Relaxed structures: KLaTa2O6

In KLaTa2O6, one K atom in 4 was replaced by Ca or Sr. All runs used one cell of 40 atoms, in which the atoms and the lattice relaxed.

KLaTa2O6 (Fm-3m), relaxed in PBEsol:
{"group": "Fm-3m", "cell": {"a": 8.012}, "sites": [["K", "4a", 0, 0, 0], ["La", "4b", 0, 0, 0.5], ["O", "24d", 0, 0.25, 0.25], ["Ta", "8c", 0.25, 0.25, 0.25]]}

KLaTa2O6 (Fm-3m), relaxed in r2SCAN+rVV10+SOC:
{"group": "Fm-3m", "cell": {"a": 8.02}, "sites": [["K", "4a", 0, 0, 0], ["La", "4b", 0, 0, 0.5], ["O", "24d", 0, 0.25, 0.25], ["Ta", "8c", 0.25, 0.25, 0.25]]}

KLaTa2O6 (Fm-3m), relaxed in HSE06:
{"group": "Fm-3m", "cell": {"a": 8.027}, "sites": [["K", "4a", 0, 0, 0], ["La", "4b", 0, 0, 0.5], ["O", "24d", 0, 0.25, 0.25], ["Ta", "8c", 0.25, 0.25, 0.25]]}

Ca substituting for K in KLaTa2O6 (Fm-3m), 1 in 4, relaxed in r2SCAN:
{"group": "Pm-3m", "cell": {"a": 8.042}, "sites": [["Ca", "1a", 0, 0, 0], ["K", "3c", 0, 0.5, 0.5], ["La", "1b", 0.5, 0.5, 0.5], ["La", "3d", 0, 0, 0.5], ["O", "12i", 0, 0.2442, 0.2442], ["O", "12j", 0.2481, 0.2481, 0.5], ["Ta", "8g", 0.2506, 0.2506, 0.2506]]}

Ca substituting for K in KLaTa2O6 (Fm-3m), 1 in 4, relaxed in PBEsol:
{"group": "Pm-3m", "cell": {"a": 8.012}, "sites": [["Ca", "1a", 0, 0, 0], ["K", "3c", 0, 0.5, 0.5], ["La", "1b", 0.5, 0.5, 0.5], ["La", "3d", 0, 0, 0.5], ["O", "12i", 0, 0.2442, 0.2442], ["O", "12j", 0.2482, 0.2482, 0.5], ["Ta", "8g", 0.2505, 0.2505, 0.2505]]}

Ca substituting for K in KLaTa2O6 (Fm-3m), 1 in 4, relaxed in r2SCAN+rVV10+SOC:
{"group": "Pm-3m", "cell": {"a": 8.021}, "sites": [["Ca", "1a", 0, 0, 0], ["K", "3c", 0, 0.5, 0.5], ["La", "1b", 0.5, 0.5, 0.5], ["La", "3d", 0, 0, 0.5], ["O", "12i", 0, 0.2442, 0.2442], ["O", "12j", 0.2482, 0.2482, 0.5], ["Ta", "8g", 0.2504, 0.2504, 0.2504]]}

Ca substituting for K in KLaTa2O6 (Fm-3m), 1 in 4, relaxed in HSE06:
{"group": "Pm-3m", "cell": {"a": 8.026}, "sites": [["Ca", "1a", 0, 0, 0], ["K", "3c", 0, 0.5, 0.5], ["La", "1b", 0.5, 0.5, 0.5], ["La", "3d", 0, 0, 0.5], ["O", "12i", 0, 0.244, 0.244], ["O", "12j", 0.247, 0.247, 0.5], ["Ta", "8g", 0.251, 0.251, 0.251]]}

Sr substituting for K in KLaTa2O6 (Fm-3m), 1 in 4, relaxed in r2SCAN:
{"group": "Pm-3m", "cell": {"a": 8.052}, "sites": [["K", "3c", 0, 0.5, 0.5], ["La", "1b", 0.5, 0.5, 0.5], ["La", "3d", 0, 0, 0.5], ["O", "12i", 0, 0.2457, 0.2457], ["O", "12j", 0.2486, 0.2486, 0.5], ["Sr", "1a", 0, 0, 0], ["Ta", "8g", 0.2511, 0.2511, 0.2511]]}

Sr substituting for K in KLaTa2O6 (Fm-3m), 1 in 4, relaxed in PBEsol:
{"group": "Pm-3m", "cell": {"a": 8.021}, "sites": [["K", "3c", 0, 0.5, 0.5], ["La", "1b", 0.5, 0.5, 0.5], ["La", "3d", 0, 0, 0.5], ["O", "12i", 0, 0.2456, 0.2456], ["O", "12j", 0.2486, 0.2486, 0.5], ["Sr", "1a", 0, 0, 0], ["Ta", "8g", 0.2509, 0.2509, 0.2509]]}

Sr substituting for K in KLaTa2O6 (Fm-3m), 1 in 4, relaxed in r2SCAN+rVV10+SOC:
{"group": "Pm-3m", "cell": {"a": 8.031}, "sites": [["K", "3c", 0, 0.5, 0.5], ["La", "1b", 0.5, 0.5, 0.5], ["La", "3d", 0, 0, 0.5], ["O", "12i", 0, 0.2457, 0.2457], ["O", "12j", 0.2487, 0.2487, 0.5], ["Sr", "1a", 0, 0, 0], ["Ta", "8g", 0.2509, 0.2509, 0.2509]]}

Sr substituting for K in KLaTa2O6 (Fm-3m), 1 in 4, relaxed in HSE06:
{"group": "Pm-3m", "cell": {"a": 8.036}, "sites": [["K", "3c", 0, 0.5, 0.5], ["La", "1b", 0.5, 0.5, 0.5], ["La", "3d", 0, 0, 0.5], ["O", "12i", 0, 0.2456, 0.2456], ["O", "12j", 0.2475, 0.2475, 0.5], ["Sr", "1a", 0, 0, 0], ["Ta", "8g", 0.2515, 0.2515, 0.2515]]}
